Relaxed structures: CuI

One point defect at a time was put into CuI: Cu vacancy; I vacancy; I interstitial. The perfect cell has 32 atoms. Its lattice was held, and the atoms relaxed.

CuI (F-43m), relaxed in LDA (CP2K):
{"group": "F-43m", "cell": {"a": 5.939}, "sites": [["Cu", "4d", 0.25, 0.25, 0.75], ["I", "4a", 0, 0, 0]]}

A neutral Cu vacancy in CuI (F-43m), 32-atom cell, relaxed in r2SCAN (VASP):
{"group": "I-43m", "cell": {"a": 12.037}, "sites": [["Cu", "6b", 0, 0, 0.5], ["Cu", "24g", 0.0037, 0.2482, 0.7518], ["I", "8c", 0.1231, 0.1231, 0.8769], ["I", "24g", 0.1249, 0.1249, 0.3744]]}

A neutral Cu vacancy in CuI (F-43m), 32-atom cell, relaxed in LDA (CP2K):
{"group": "I-43m", "cell": {"a": 11.877}, "sites": [["Cu", "6b", 0, 0, 0.5], ["Cu", "24g", 0.0031, 0.248, 0.752], ["I", "8c", 0.1214, 0.1214, 0.8786], ["I", "24g", 0.1252, 0.1252, 0.3745]]}

A neutral I vacancy in CuI (F-43m), 32-atom cell, relaxed in r2SCAN (VASP):
{"group": "I-43m", "cell": {"a": 12.037}, "sites": [["Cu", "8c", 0.2392, 0.2392, 0.2392], ["Cu", "24g", 0.1291, 0.3706, 0.3706], ["I", "6b", 0, 0, 0.5], ["I", "24g", 0.0052, 0.2454, 0.2454]]}

A neutral I vacancy in CuI (F-43m), 32-atom cell, relaxed in LDA (CP2K):
{"group": "I-43m", "cell": {"a": 11.877}, "sites": [["Cu", "8c", 0.2441, 0.2441, 0.2441], ["Cu", "24g", 0.1284, 0.1284, 0.63], ["I", "6b", 0, 0, 0.5], ["I", "24g", 0.0076, 0.2446, 0.2446]]}

A neutral I interstitial in CuI (F-43m), 32-atom cell, relaxed in r2SCAN (VASP):
{"group": "R3", "cell": {"a": 17.023, "c": 10.424}, "sites": [["Cu", "3a", 0, 0, 0.2715], ["Cu", "9b", 0.046, 0.5246, 0.2559], ["Cu", "9b", 0.0461, 0.8807, 0.9401], ["Cu", "9b", 0.0836, 0.412, 0.9091], ["Cu", "9b", 0.0848, 0.6733, 0.9089], ["Cu", "9b", 0.168, 0.0838, 0.5946], ["I", "3a", 0, 0, 0.5216], ["I", "3a", 0, 0, 0.8922], ["I", "9b", 0.0148, 0.507, 0.5001], ["I", "9b", 0.0822, 0.9163, 0.1833], ["I", "9b", 0.0899, 0.4134, 0.1576], ["I", "9b", 0.0909, 0.6793, 0.1571], ["I", "9b", 0.2199, 0.1109, 0.8276]]}

A neutral I interstitial in CuI (F-43m), 32-atom cell, relaxed in PBEsol (VASP):
{"group": "R3", "cell": {"a": 16.808, "c": 10.293}, "sites": [["Cu", "3a", 0, 0, 0.2736], ["Cu", "9b", 0.0459, 0.8805, 0.9414], ["Cu", "9b", 0.0479, 0.5256, 0.2559], ["Cu", "9b", 0.0836, 0.4115, 0.9086], ["Cu", "9b", 0.0857, 0.6734, 0.9068], ["Cu", "9b", 0.1683, 0.0851, 0.5962], ["I", "3a", 0, 0, 0.5233], ["I", "3a", 0, 0, 0.8876], ["I", "9b", 0.0155, 0.5074, 0.4996], ["I", "9b", 0.0826, 0.9174, 0.1832], ["I", "9b", 0.0904, 0.6793, 0.1556], ["I", "9b", 0.0907, 0.4135, 0.1572], ["I", "9b", 0.2199, 0.1095, 0.8301]]}

A neutral I interstitial in CuI (F-43m), 32-atom cell, relaxed in LDA (CP2K):
{"group": "R3", "cell": {"a": 16.797, "c": 10.286}, "sites": [["Cu", "3a", 0, 0, 0.2741], ["Cu", "9b", 0.0467, 0.881, 0.9409], ["Cu", "9b", 0.0479, 0.5251, 0.256], ["Cu", "9b", 0.0845, 0.4124, 0.908], ["Cu", "9b", 0.0856, 0.6734, 0.9077], ["Cu", "9b", 0.1686, 0.0846, 0.5959], ["I", "3a", 0, 0, 0.5237], ["I", "3a", 0, 0, 0.8872], ["I", "9b", 0.0153, 0.5072, 0.4996], ["I", "9b", 0.0821, 0.9172, 0.1832], ["I", "9b", 0.0904, 0.4129, 0.1566], ["I", "9b", 0.0905, 0.6793, 0.1562], ["I", "9b", 0.2201, 0.1097, 0.8302]]}
